Relaxed structures: ZrSe3

In a sheet of ZrSe3, a fraction x of the Zr atoms was replaced by Hf. Every composition used one cell of 8 atoms with 2 of these sites, and the atoms and the in-plane lattice relaxed.

A sheet of ZrSe3, relaxed in WC (GPAW):
8
Lattice="3.7227 0 0 0 5.3526 0 0 0 19.295" pbc="T T F"
Se 2.792 0.73 6.567
Se 2.792 3.113 6.567
Zr 0.931 1.922 8.17
Se 0.931 4.598 9.131
Se 2.792 1.922 10.164
Zr 2.792 4.598 11.125
Se 0.931 0.436 12.728
Se 0.931 3.407 12.728

A sheet of HfZrSe6, relaxed in PBEsol (our DFT code):
8
Lattice="3.7091 0 0 0 5.3392 0 0 0 19.1961" pbc="T T F"
Se 2.782 0.724 6.536
Se 2.782 3.109 6.536
Hf 0.927 1.917 8.124
Se 0.927 4.586 9.076
Se 2.782 1.917 10.095
Zr 2.782 4.586 11.069
Se 0.927 0.435 12.675
Se 0.927 3.399 12.675

A sheet of HfZrSe6, relaxed in WC (GPAW):
8
Lattice="3.7113 0 0 0 5.3391 0 0 0 19.1961" pbc="T T F"
Se 2.783 0.719 6.53
Se 2.783 3.114 6.53
Hf 0.928 1.917 8.12
Se 0.928 4.586 9.077
Se 2.783 1.917 10.096
Zr 2.783 4.586 11.074
Se 0.928 0.439 12.678
Se 0.928 3.394 12.678

A sheet of HfZrSe6, relaxed in r2SCAN (our DFT code):
8
Lattice="3.7609 0 0 0 5.4718 0 0 0 19.1961" pbc="T T F"
Se 2.821 0.787 6.512
Se 2.821 3.141 6.512
Hf 0.94 1.964 8.125
Se 0.94 4.7 9.082
Se 2.821 1.964 10.084
Zr 2.821 4.7 11.066
Se 0.94 0.401 12.702
Se 0.94 3.528 12.702

A sheet of HfZrSe6, relaxed in PBE (CP2K):
8
Lattice="3.7552 0 0 0 5.4931 0 0 0 19.1961" pbc="T T F"
Se 2.816 0.776 6.504
Se 2.816 3.168 6.504
Hf 0.939 1.972 8.114
Se 0.939 4.719 9.072
Se 2.816 1.972 10.092
Zr 2.816 4.719 11.075
Se 0.939 0.418 12.712
Se 0.939 3.526 12.712

A sheet of HfSe3, relaxed in PBE (CP2K):
8
Lattice="3.7345 0 0 0 5.4753 0 0 0 19.1883" pbc="T T F"
Se 2.801 0.769 6.505
Se 2.801 3.162 6.505
Hf 0.934 1.966 8.117
Se 0.934 4.703 9.091
Se 2.801 1.966 10.097
Hf 2.801 4.703 11.072
Se 0.934 0.425 12.684
Se 0.934 3.507 12.684
